Relaxed structures: MoB2

A uniaxial stress strained MoB2 along [1-100]. Positive strain is tensile. The atoms and the rest of the lattice relaxed, so that the only stress is the imposed one.

MoB2 (P63/mmc), +0.75% uniaxial strain along [1-100], relaxed in r2SCAN (VASP):
{"group": "Cmcm", "cell": {"a": 3.011, "b": 5.261, "c": 13.921}, "sites": [["B", "4c", 0, 0.0005, 0.25], ["B", "4c", 0, 0.3327, 0.75], ["B", "8f", 0, 0.3337, 0.5228], ["Mo", "8f", 0, 0.3337, 0.1365]]}

MoB2 (P63/mmc), +0.75% uniaxial strain along [1-100], relaxed in PBEsol (Quantum ESPRESSO):
{"group": "Cmcm", "cell": {"a": 2.995, "b": 5.233, "c": 13.846}, "sites": [["B", "4c", 0, 0.0004, 0.25], ["B", "4c", 0, 0.3326, 0.75], ["B", "8f", 0, 0.3338, 0.5231], ["Mo", "8f", 0, 0.3337, 0.1367]]}

MoB2 (P63/mmc), +1.5% uniaxial strain along [1-100], relaxed in r2SCAN (VASP):
{"group": "Cmcm", "cell": {"a": 3.008, "b": 5.3, "c": 13.901}, "sites": [["B", "4c", 0, 0.0009, 0.25], ["B", "4c", 0, 0.332, 0.75], ["B", "8f", 0, 0.3341, 0.5228], ["Mo", "8f", 0, 0.3339, 0.1366]]}

MoB2 (P63/mmc), +1.5% uniaxial strain along [1-100], relaxed in PBEsol (Quantum ESPRESSO):
{"group": "Cmcm", "cell": {"a": 2.991, "b": 5.272, "c": 13.826}, "sites": [["B", "4c", 0, 0.0009, 0.25], ["B", "4c", 0, 0.3319, 0.75], ["B", "8f", 0, 0.3342, 0.5232], ["Mo", "8f", 0, 0.334, 0.1368]]}

MoB2 (P63/mmc), +2.25% uniaxial strain along [1-100], relaxed in r2SCAN (VASP):
{"group": "Cmcm", "cell": {"a": 3.004, "b": 5.339, "c": 13.88}, "sites": [["B", "4c", 0, 0.0014, 0.25], ["B", "4c", 0, 0.3314, 0.75], ["B", "8f", 0, 0.3344, 0.5229], ["Mo", "8f", 0, 0.3342, 0.1368]]}

MoB2 (P63/mmc), +2.25% uniaxial strain along [1-100], relaxed in PBEsol (Quantum ESPRESSO):
{"group": "Cmcm", "cell": {"a": 2.987, "b": 5.311, "c": 13.806}, "sites": [["B", "4c", 0, 0.0013, 0.25], ["B", "4c", 0, 0.3312, 0.75], ["B", "8f", 0, 0.3346, 0.5232], ["Mo", "8f", 0, 0.3343, 0.1369]]}

MoB2 (P63/mmc), +2.25% uniaxial strain along [1-100], other dimensions held, relaxed in r2SCAN (VASP):
{"group": "Cmcm", "cell": {"a": 3.015, "b": 5.339, "c": 13.941}, "sites": [["B", "4c", 0, 0.0012, 0.25], ["B", "4c", 0, 0.3317, 0.75], ["B", "8f", 0, 0.3343, 0.5228], ["Mo", "8f", 0, 0.334, 0.1367]]}

MoB2 (P63/mmc), +2.25% uniaxial strain along [1-100], other dimensions held, relaxed in PBEsol (Quantum ESPRESSO):
{"group": "Cmcm", "cell": {"a": 2.999, "b": 5.311, "c": 13.866}, "sites": [["B", "4c", 0, 0.0011, 0.25], ["B", "4c", 0, 0.3316, 0.75], ["B", "8f", 0, 0.3344, 0.5231], ["Mo", "8f", 0, 0.3341, 0.1369]]}
